Relaxed structures: Na2SiO3

In Na2SiO3, a fraction x of the Si atoms was replaced by Ge. Every composition used one cell of 12 atoms with 2 of these sites, and the atoms and the lattice relaxed.

Na2GeO3 (Cmc21), relaxed in PBE:
{"group": "Cmc2_1", "cell": {"a": 10.959, "b": 6.314, "c": 5.007}, "sites": [["Ge", "4a", 0, 0.1637, 0.9958], ["Na", "8b", 0.1669, 0.3392, 0.5273], ["O", "4a", 0, 0.1047, 0.6336], ["O", "8b", 0.1368, 0.296, 0.0556]]}
